Relaxed structures: CdZnO2

In CdZnO2, one Zn atom in 9 was replaced by Al, Ni or Ga. All runs used one cell of 36 atoms, in which the atoms and the lattice relaxed.

Al substituting for Zn in CdZnO2 (P3m1), 1 in 9, relaxed in PBEsol (VASP):
{"group": "R3m", "cell": {"a": 10.086, "c": 16.991}, "sites": [["Al", "3a", 0, 0, 0.1688], ["Cd", "9b", 0.1098, 0.2196, 0.3376], ["Cd", "9b", 0.1106, 0.2211, 0.0046], ["Cd", "9b", 0.1106, 0.5553, 0.3363], ["O", "3a", 0, 0, 0.273], ["O", "3a", 0, 0, 0.615], ["O", "3a", 0, 0, 0.9477], ["O", "9b", 0.1002, 0.2004, 0.1364], ["O", "9b", 0.1106, 0.5553, 0.1334], ["O", "9b", 0.1106, 0.5553, 0.4658], ["O", "18c", 0.0025, 0.3351, 0.9486], ["Zn", "3a", 0, 0, 0.5015], ["Zn", "3a", 0, 0, 0.8335], ["Zn", "18c", 0.0013, 0.3318, 0.8348]]}

Ni substituting for Zn in CdZnO2 (P3m1), 1 in 9, spin-polarized, relaxed in PBEsol (VASP):
{"group": "R3m", "cell": {"a": 10.126, "c": 16.9}, "sites": [["Cd", "9b", 0.1102, 0.2204, 0.3364], ["Cd", "9b", 0.111, 0.222, 0.6705], ["Cd", "9b", 0.1111, 0.2222, 0.0043], ["Ni", "3a", 0, 0, 0.1656], ["O", "3a", 0, 0, 0.276], ["O", "3a", 0, 0, 0.6153], ["O", "3a", 0, 0, 0.9493], ["O", "9b", 0.1088, 0.2175, 0.1351], ["O", "9b", 0.111, 0.5555, 0.4672], ["O", "9b", 0.1111, 0.5555, 0.1331], ["O", "18c", 0.0004, 0.3336, 0.9491], ["Zn", "3a", 0, 0, 0.5008], ["Zn", "3a", 0, 0, 0.8345], ["Zn", "18c", 0.0001, 0.3328, 0.8344]]}

Ga substituting for Zn in CdZnO2 (P3m1), 1 in 9, relaxed in PBEsol (VASP):
{"group": "R3m", "cell": {"a": 10.121, "c": 16.998}, "sites": [["Cd", "9b", 0.1108, 0.5554, 0.3365], ["Cd", "9b", 0.1108, 0.2216, 0.0034], ["Cd", "9b", 0.111, 0.5555, 0.0046], ["Ga", "3a", 0, 0, 0.1685], ["O", "3a", 0, 0, 0.2772], ["O", "3a", 0, 0, 0.6154], ["O", "3a", 0, 0, 0.9479], ["O", "9b", 0.1045, 0.209, 0.1352], ["O", "9b", 0.1109, 0.5554, 0.4662], ["O", "9b", 0.111, 0.5555, 0.1336], ["O", "18c", 0.0016, 0.3347, 0.9485], ["Zn", "3a", 0, 0, 0.5017], ["Zn", "3a", 0, 0, 0.8335], ["Zn", "18c", 0.0029, 0.3361, 0.5014]]}
